Computed properties of CaHgP (P-62m)

This crystal was derived from CaHgAs (P-62m; itself made from CaAgAs by substitution) by replacing As by P.

How was it computed?
We optimised the atoms and lattice with plane-wave PBEsol in VASP, keeping the symmetry. For comparison we relaxed it with the machine-learned potential PET-OMAD-S.

Computing times, on virtual CPUs of a shared server
Method | k-points | One run
PBEsol (VASP) | 5×5×8 | 2.3 min on 1 CPU
PET-OMAD-S | n/a | under 1 s on 1 CPU
One run is the wall time to compute the 9-atom cell from scratch, at fixed geometry with those k-points, plus any analysis of its bands, orbitals and charges, which differs between methods.

A machine-learned potential finds that this structure, once disturbed, distorts and gains at least 31 meV per atom. The density of states is a broadened average over interpolated bands, and can be 20% or more from the value at the Fermi level itself. The formation energy's elemental references include orthorhombic P. The k-mesh alone can make changes of about 3% in the density of states, so its trend here is hardly resolved.

What does the calculation predict?
Formation energy (eV/atom): PBEsol gives −0.613, PET-OMAD-S gives −0.616
Volume per atom (Å³): PBEsol gives 21.90, PET-OMAD-S gives 21.62
Density of states within 0.4 eV of E_F (states/eV per atom): PBEsol gives 0.39

It has no band gap in PBEsol.

What is known of its stability?
At 0 K, PET-OMAD-S finds it unstable, with imaginary vibration at the zone centre (down to 94i cm⁻¹).

Where are the atoms?
The crystal is hexagonal (P-62m). Its primitive cell in extended XYZ format, in Å:
9
Lattice="7.4286 0 0 -3.7143 6.4334 0 0 0 4.1233" pbc="T T T"
Ca -2.222 3.849 2.062
Ca 1.492 2.584 2.062
Ca 4.444 0 2.062
P 0 0 2.062
P 0 4.289 0
P 3.714 2.144 0
Hg -0.955 1.653 0
Hg 2.76 4.78 0
Hg 1.909 0 0